Relaxed structures: Ga2AlAs3

A uniaxial stress strained Ga2AlAs3 along [11-20]. Positive strain is tensile. Indices refer to the conventional cell of the ordered crystal (P3m1). On the cubic axes of the simpler crystal in which Al and Ga aren't told apart, [11-20] is of the type <110>. The atoms and the rest of the lattice relaxed, so that the only stress is the imposed one.

Ga2AlAs3 (P3m1), relaxed in PBEsol (GPAW):
{"group": "P3m1", "cell": {"a": 4.024, "c": 9.846}, "sites": [["Al", "1b", "1/3", "2/3", 0.3339], ["As", "1a", 0, 0, 0.7499], ["As", "1b", "1/3", "2/3", 0.0839], ["As", "1c", "2/3", "1/3", 0.4158], ["Ga", "1a", 0, 0, 0.9999], ["Ga", "1c", "2/3", "1/3", 0.6666]]}

Ga2AlAs3 (P3m1), -1% uniaxial strain along [11-20], relaxed in PBEsol (GPAW):
{"group": "Cm", "cell": {"a": 6.991, "b": 3.983, "c": 9.863, "beta": 90.23}, "sites": [["Al", "2a", 0.1662, 0.5, 0.6664], ["As", "2a", 0.0005, 0, 0.2498], ["As", "2a", 0.1671, 0.5, 0.9159], ["As", "2a", 0.3339, 0, 0.5839], ["Ga", "2a", 0.3329, 0, 0.3336], ["Ga", "2a", 0.4994, 0.5, 0.0004]]}

Ga2AlAs3 (P3m1), +1% uniaxial strain along [11-20], relaxed in PBEsol (GPAW):
{"group": "Cm", "cell": {"a": 6.946, "b": 4.064, "c": 9.829, "beta": 90.24}, "sites": [["Al", "2a", 0.3328, 0, 0.6659], ["As", "2a", 0.0005, 0, 0.2503], ["As", "2a", 0.1672, 0.5, 0.5845], ["As", "2a", 0.3337, 0, 0.9163], ["Ga", "2a", 0.1662, 0.5, 0.3332], ["Ga", "2a", 0.4994, 0.5, 0.9999]]}

Ga2AlAs3 (P3m1), +2% uniaxial strain along [11-20], relaxed in PBEsol (GPAW):
{"group": "Cm", "cell": {"a": 6.924, "b": 4.104, "c": 9.812, "beta": 90.49}, "sites": [["Al", "2a", 0.3323, 0, 0.6656], ["As", "2a", 0.001, 0, 0.2505], ["As", "2a", 0.1678, 0.5, 0.5847], ["As", "2a", 0.3341, 0, 0.9165], ["Ga", "2a", 0.1658, 0.5, 0.333], ["Ga", "2a", 0.4989, 0.5, 0.9996]]}

Ga2AlAs3 (P3m1), +2% uniaxial strain along [11-20], other dimensions held, relaxed in PBEsol (GPAW):
{"group": "Cm", "cell": {"a": 6.969, "b": 4.104, "c": 9.846, "beta": 90.0}, "sites": [["Al", "2a", 0.3324, 0, 0.3344], ["As", "2a", 0.0009, 0, 0.7495], ["As", "2a", 0.1676, 0.5, 0.4153], ["As", "2a", 0.3342, 0, 0.0835], ["Ga", "2a", 0.1658, 0.5, 0.667], ["Ga", "2a", 0.4991, 0.5, 0.0004]]}
